Relaxed structures: Ca2TiReO6

In Ca2TiReO6, every Ca atom was replaced by Ba or Pb. Each began in the structure of Ca2TiReO6, and the atoms and the lattice relaxed within its symmetry.

Ca2TiReO6 (Fm-3m), unstable to distortion according to a learned potential, relaxed in PBEsol (VASP):
{"group": "Fm-3m", "cell": {"a": 7.758}, "sites": [["Ca", "8c", 0.25, 0.25, 0.25], ["O", "24e", 0, 0, 0.251], ["Re", "4a", 0, 0, 0], ["Ti", "4b", 0, 0, 0.5]]}

Ca2TiReO6 (Fm-3m), unstable to distortion according to a learned potential, relaxed in PBE (SIESTA):
{"group": "Fm-3m", "cell": {"a": 7.831}, "sites": [["Ca", "8c", 0.25, 0.25, 0.25], ["O", "24e", 0, 0, 0.2502], ["Re", "4a", 0, 0, 0], ["Ti", "4b", 0, 0, 0.5]]}

Pb2TiReO6 (Fm-3m), relaxed in PBEsol (VASP):
{"group": "Fm-3m", "cell": {"a": 7.894}, "sites": [["O", "24e", 0, 0, 0.2498], ["Pb", "8c", 0.25, 0.25, 0.25], ["Re", "4a", 0, 0, 0], ["Ti", "4b", 0, 0, 0.5]]}

Pb2TiReO6 (Fm-3m), relaxed in PBE (SIESTA):
{"group": "Fm-3m", "cell": {"a": 7.992}, "sites": [["O", "24e", 0, 0, 0.2488], ["Pb", "8c", 0.25, 0.25, 0.25], ["Re", "4a", 0, 0, 0], ["Ti", "4b", 0, 0, 0.5]]}

Pb2TiReO6 (Fm-3m), held on the lattice of Ca2TiReO6, relaxed in PBEsol (VASP):
{"group": "Fm-3m", "cell": {"a": 7.758}, "sites": [["O", "24e", 0, 0, 0.2507], ["Pb", "8c", 0.25, 0.25, 0.25], ["Re", "4a", 0, 0, 0], ["Ti", "4b", 0, 0, 0.5]]}

Pb2TiReO6 (Fm-3m), held on the lattice of Ca2TiReO6, relaxed in PBE (SIESTA):
{"group": "Fm-3m", "cell": {"a": 7.831}, "sites": [["O", "24e", 0, 0, 0.2499], ["Pb", "8c", 0.25, 0.25, 0.25], ["Re", "4a", 0, 0, 0], ["Ti", "4b", 0, 0, 0.5]]}
